Crystal record: In2Al5Ga (Fmmm)

In2Al5Ga was modelled from InAl3 (Pmmm; itself made from Al by substitution) by replacing 16.7% of the Al by Ga in an ordered pattern.

GPAW relaxed the cell in PBE, with GPAW's PBE PAW data sets, plane waves to 550 eV, Gaussian smearing of 0.1 eV. A copy was also relaxed with the machine-learned potential PET-OMat-S.

Computing times, on virtual CPUs of a shared server
Method | k-points | One run
PBE (GPAW) | 8×8×8 | 3.9 min on 6 CPUs
PET-OMat-S | n/a | under 1 s on 1 CPU
One run is the wall time to compute the 8-atom cell from scratch, at fixed geometry with those k-points, plus any analysis of its bands, orbitals and charges, which differs between methods.

The density of states is a broadened average over interpolated bands, and can be 20% or more from the value at the Fermi level itself.

{"space_group": "Fmmm (No. 69)", "abc_angstrom": [6.016, 8.028, 13.031], "angles": [90, 90, 90], "sites": [["Ga", "4a", 0, 0, 0], ["Al", "4b", 0, 0, 0.5], ["Al", "16j", 0.25, 0.25, 0.1095], ["In", "8i", 0, 0, 0.2509]]}

At 0 K, PET-OMat-S finds no imaginary vibration in a supercell of 64 atoms. In PBE it is unstable against its elements.

Property | Method and value
Formation energy (eV/atom) | PBE gives 0.119, PET-OMat-S gives 0.121
Volume per atom (Å³) | PBE gives 19.67, PET-OMat-S gives 19.80
Bulk modulus (GPa) | PET-OMat-S gives 48
Density of states within 0.4 eV of E_F (states/eV per atom) | PBE gives 0.42

It has no band gap in PBE.